Relaxed structures: Ga5P3As2

Biaxial strain was applied to Ga5P3As2 in the (0001) plane. Positive strain is tensile. Indices refer to the conventional cell of the ordered crystal (R3m). On the cubic axes of the simpler crystal in which P and As aren't told apart, (0001) is of the type {111}. The atoms and the rest of the lattice relaxed, so that the only stress is the imposed one.

Ga5P3As2 (R3m), relaxed in PBE (VASP):
{"group": "R3m", "cell": {"a": 3.96, "c": 48.508}, "sites": [["As", "3a", 0, 0, 0.4488], ["As", "3a", 0, 0, 0.8511], ["Ga", "3a", 0, 0, 0.2025], ["Ga", "3a", 0, 0, 0.3976], ["Ga", "3a", 0, 0, 0.6008], ["Ga", "3a", 0, 0, 0.8], ["Ga", "3a", 0, 0, 0.9992], ["P", "3a", 0, 0, 0.0484], ["P", "3a", 0, 0, 0.2516], ["P", "3a", 0, 0, 0.65]]}

Ga5P3As2 (R3m), relaxed in vdW-DF2 (SIESTA):
{"group": "R3m", "cell": {"a": 4.082, "c": 50.028}, "sites": [["As", "3a", 0, 0, 0.1487], ["As", "3a", 0, 0, 0.5513], ["Ga", "3a", 0, 0, 0.0009], ["Ga", "3a", 0, 0, 0.2], ["Ga", "3a", 0, 0, 0.3991], ["Ga", "3a", 0, 0, 0.6026], ["Ga", "3a", 0, 0, 0.7974], ["P", "3a", 0, 0, 0.35], ["P", "3a", 0, 0, 0.7483], ["P", "3a", 0, 0, 0.9517]]}

Ga5P3As2 (R3m), -0.75% biaxial strain in the (0001) plane, relaxed in PBE (VASP):
{"group": "R3m", "cell": {"a": 3.931, "c": 48.662}, "sites": [["As", "3a", 0, 0, 0.149], ["As", "3a", 0, 0, 0.5514], ["Ga", "3a", 0, 0, 0.0007], ["Ga", "3a", 0, 0, 0.1999], ["Ga", "3a", 0, 0, 0.3991], ["Ga", "3a", 0, 0, 0.6024], ["Ga", "3a", 0, 0, 0.7974], ["P", "3a", 0, 0, 0.3501], ["P", "3a", 0, 0, 0.7485], ["P", "3a", 0, 0, 0.9517]]}

Ga5P3As2 (R3m), -0.75% biaxial strain in the (0001) plane, relaxed in vdW-DF2 (SIESTA):
{"group": "R3m", "cell": {"a": 4.052, "c": 50.154}, "sites": [["As", "3a", 0, 0, 0.4486], ["As", "3a", 0, 0, 0.8512], ["Ga", "3a", 0, 0, 0.2027], ["Ga", "3a", 0, 0, 0.3975], ["Ga", "3a", 0, 0, 0.6009], ["Ga", "3a", 0, 0, 0.8001], ["Ga", "3a", 0, 0, 0.9992], ["P", "3a", 0, 0, 0.0482], ["P", "3a", 0, 0, 0.2516], ["P", "3a", 0, 0, 0.6499]]}

Ga5P3As2 (R3m), -1.5% biaxial strain in the (0001) plane, relaxed in PBE (VASP):
{"group": "R3m", "cell": {"a": 3.901, "c": 48.818}, "sites": [["As", "3a", 0, 0, 0.4485], ["As", "3a", 0, 0, 0.8509], ["Ga", "3a", 0, 0, 0.2027], ["Ga", "3a", 0, 0, 0.3977], ["Ga", "3a", 0, 0, 0.601], ["Ga", "3a", 0, 0, 0.8002], ["Ga", "3a", 0, 0, 0.9994], ["P", "3a", 0, 0, 0.0482], ["P", "3a", 0, 0, 0.2515], ["P", "3a", 0, 0, 0.6499]]}

Ga5P3As2 (R3m), -1.5% biaxial strain in the (0001) plane, relaxed in vdW-DF2 (SIESTA):
{"group": "R3m", "cell": {"a": 4.021, "c": 50.283}, "sites": [["As", "3a", 0, 0, 0.1489], ["As", "3a", 0, 0, 0.5515], ["Ga", "3a", 0, 0, 0.0007], ["Ga", "3a", 0, 0, 0.1998], ["Ga", "3a", 0, 0, 0.399], ["Ga", "3a", 0, 0, 0.6025], ["Ga", "3a", 0, 0, 0.7972], ["P", "3a", 0, 0, 0.3502], ["P", "3a", 0, 0, 0.7484], ["P", "3a", 0, 0, 0.9519]]}

Ga5P3As2 (R3m), -2.25% biaxial strain in the (0001) plane, relaxed in PBE (VASP):
{"group": "R3m", "cell": {"a": 3.871, "c": 48.981}, "sites": [["As", "3a", 0, 0, 0.4484], ["As", "3a", 0, 0, 0.8508], ["Ga", "3a", 0, 0, 0.2028], ["Ga", "3a", 0, 0, 0.3978], ["Ga", "3a", 0, 0, 0.6011], ["Ga", "3a", 0, 0, 0.8003], ["Ga", "3a", 0, 0, 0.9995], ["P", "3a", 0, 0, 0.0481], ["P", "3a", 0, 0, 0.2514], ["P", "3a", 0, 0, 0.6498]]}

Ga5P3As2 (R3m), -2.25% biaxial strain in the (0001) plane, relaxed in vdW-DF2 (SIESTA):
{"group": "R3m", "cell": {"a": 3.99, "c": 50.41}, "sites": [["As", "3a", 0, 0, 0.4484], ["As", "3a", 0, 0, 0.851], ["Ga", "3a", 0, 0, 0.2029], ["Ga", "3a", 0, 0, 0.3976], ["Ga", "3a", 0, 0, 0.6011], ["Ga", "3a", 0, 0, 0.8003], ["Ga", "3a", 0, 0, 0.9993], ["P", "3a", 0, 0, 0.0481], ["P", "3a", 0, 0, 0.2515], ["P", "3a", 0, 0, 0.6498]]}

Ga5P3As2 (R3m), -2.25% biaxial strain in the (0001) plane, other dimensions held, relaxed in PBE (VASP):
{"group": "R3m", "cell": {"a": 3.871, "c": 48.507}, "sites": [["As", "3a", 0, 0, 0.4485], ["As", "3a", 0, 0, 0.8509], ["Ga", "3a", 0, 0, 0.2027], ["Ga", "3a", 0, 0, 0.3977], ["Ga", "3a", 0, 0, 0.601], ["Ga", "3a", 0, 0, 0.8003], ["Ga", "3a", 0, 0, 0.9994], ["P", "3a", 0, 0, 0.0482], ["P", "3a", 0, 0, 0.2515], ["P", "3a", 0, 0, 0.6498]]}

Ga5P3As2 (R3m), -2.25% biaxial strain in the (0001) plane, other dimensions held, relaxed in vdW-DF2 (SIESTA):
{"group": "R3m", "cell": {"a": 3.99, "c": 50.028}, "sites": [["As", "3a", 0, 0, 0.4485], ["As", "3a", 0, 0, 0.851], ["Ga", "3a", 0, 0, 0.2028], ["Ga", "3a", 0, 0, 0.3976], ["Ga", "3a", 0, 0, 0.601], ["Ga", "3a", 0, 0, 0.8002], ["Ga", "3a", 0, 0, 0.9993], ["P", "3a", 0, 0, 0.0481], ["P", "3a", 0, 0, 0.2515], ["P", "3a", 0, 0, 0.6498]]}
